RuNiSi2 (Pmc21)

RuNiSi2 was modelled from PdNiSi2 (Pmc21; itself made from NiSi by substitution) by replacing Pd by Ru.

Method
The geometry is from PBE (VASP, 450 eV cutoff) under symmetry constraints. Values from the machine-learned potential PET-OMat-S follow a separate relaxation.

Computing times, on virtual CPUs of a shared server
Method | k-points | One run
PBE (VASP) | 11×7×7 | 2.6 min on 1 CPU
r2SCAN (VASP) | 11×7×7 | 4.2 min on 4 CPUs
PET-OMat-S | n/a | under 1 s on 1 CPU
One run is the wall time to compute the 8-atom cell from scratch, at fixed geometry with those k-points, plus any analysis of its bands, orbitals and charges, which differs between methods.

The properties listed below are for a state with no moment on Ni.

Structure
The crystal is orthorhombic (Pmc21). Its primitive cell in fractional coordinates:
a, b, c = 3.04, 6.107, 5.583 Å; α, β, γ = 90°, 90°, 90°
Si 0 0.3171 0.1824
Si 0.5 0.1968 0.8153
Si 0 0.6829 0.6824
Si 0.5 0.8032 0.3153
Ni 0.5 0.4487 0.4964
Ni 0.5 0.5513 0.9964
Ru 0 0.0612 0.5059
Ru 0 0.9388 0.0059

Properties
Formation energy (eV/atom): PBE gives −0.564, PET-OMat-S gives −0.544
Volume per atom (Å³): PBE gives 12.96, PET-OMat-S gives 12.91
Bulk modulus (GPa): PET-OMat-S gives 191

It has no band gap in PBE.

Stability
At 0 K, PET-OMat-S finds no imaginary vibration in a supercell of 16 atoms.